Relaxed structures: Bi2O3

In Bi2O3, every O atom was replaced by S or Se. Each began in the structure of Bi2O3, and the atoms and the lattice relaxed within its symmetry.

Bi2S3 (P-421c), relaxed in r2SCAN (VASP):
{"group": "P-42_1c", "cell": {"a": 9.352, "c": 6.871}, "sites": [["Bi", "8e", 0.06, 0.2656, 0.6675], ["S", "4d", 0, 0.5, 0.4727], ["S", "8e", 0.1, 0.1799, 0.3043]]}

Bi2S3 (P-421c), relaxed in PBEsol (VASP):
{"group": "P-42_1c", "cell": {"a": 9.088, "c": 6.639}, "sites": [["Bi", "8e", 0.0622, 0.2594, 0.6787], ["S", "4d", 0, 0.5, 0.4695], ["S", "8e", 0.0831, 0.1796, 0.2892]]}

Bi2Se3 (P-421c), relaxed in r2SCAN (VASP):
{"group": "P-42_1c", "cell": {"a": 9.683, "c": 7.195}, "sites": [["Bi", "8e", 0.063, 0.2649, 0.6592], ["Se", "4d", 0, 0.5, 0.4603], ["Se", "8e", 0.0951, 0.1766, 0.2935]]}

Bi2Se3 (P-421c), relaxed in PBEsol (VASP):
{"group": "P-42_1c", "cell": {"a": 9.411, "c": 6.981}, "sites": [["Bi", "8e", 0.0648, 0.2587, 0.6712], ["Se", "4d", 0, 0.5, 0.4587], ["Se", "8e", 0.0787, 0.1772, 0.2812]]}
